Crystal record: Ba3Nb2CrO9 (P-3m1)

This crystal was built from Ba3Ta2CrO9 (P-3m1) by replacing Ta by Nb.

Structure relaxed by r2SCAN in our DFT code. Relaxed separately: PBEsol (our DFT code) and the machine-learned potential SevenNet-0.

Computing times, on virtual CPUs of a shared AMD EPYC server
Method | k-points | One run
r2SCAN (our DFT code) | 6×6×4 | 2 min on 1 CPU
r2SCAN (VASP) | 6×6×4 | not given
PBEsol (our DFT code) | 6×6×4 | 82 s on 1 CPU
r2SCAN+rVV10 (our DFT code) | 6×6×4 | 74 s on 1 CPU
HSE06 (our DFT code) | 6×6×4 | 2.4 min on 8 CPUs
SevenNet-0 | n/a | under 1 s on 1 CPU
PBEsol+DMFT (w2dynamics) | 8×8×6 | not given
One run is the wall time to compute the 15-atom cell from scratch, at fixed geometry with those k-points, plus any analysis of its bands, orbitals and charges, which differs between methods. DMFT's k-points and times are for primitive cells, which can have fewer atoms, and one run covers its bands and all the iterations of its loop.

r2SCAN tends to overstate a metal's moments. The density of states is a broadened average over interpolated bands, and can be 20% or more from the value at the Fermi level itself. The spins were started parallel, and another order may lie lower.

data_Ba3Nb2CrO9
_symmetry_space_group_name_H-M 'P-3m1'
_symmetry_Int_Tables_number 164
_cell_length_a 5.727
_cell_length_b 5.727
_cell_length_c 7.021
_cell_angle_alpha 90
_cell_angle_beta 90
_cell_angle_gamma 120
loop_
_atom_site_label
_atom_site_fract_x
_atom_site_fract_y
_atom_site_fract_z
O1 0 0.5 0
O2 0.333 0.1665 0.3334
Cr1 0 0 0.5
Ba1 0 0 0
Ba2 0.3333 0.6667 0.3368
Nb1 0.6667 0.3333 0.1754

Formation energy (eV/atom): r2SCAN gives −3.074, PBEsol gives −2.870
Spin moment per atom (μB): r2SCAN gives 0.13, PBEsol gives 0.13
Volume per atom (Å³): r2SCAN gives 13.29, PBEsol gives 12.95, SevenNet-0 gives 13.96
Bulk modulus (GPa): SevenNet-0 gives 116
Density of states within 0.4 eV of E_F (states/eV per atom): r2SCAN gives 0.14, PBEsol gives 0.14

It has no band gap in r2SCAN, and the states at the Fermi level are mainly Nb d. It has none in HSE06 either. Dynamical mean-field theory (PBEsol+DMFT in w2dynamics; U = 5.7 eV and J = 0.7 eV on Cr d; U = 3.1 eV and J = 0.48 eV on Nb d; a static U of 8 eV on O p) describes the paramagnet at 600 K. Such results depend on U and J, and some true Mott insulators stay metals. The paramagnet is a metal whose carriers scatter off the localised d electrons of Cr, so no mass enhancement is given. It has unscreened d moments of up to 2.8 μB.

At 0 K, PBEsol finds no imaginary vibration at the zone centre.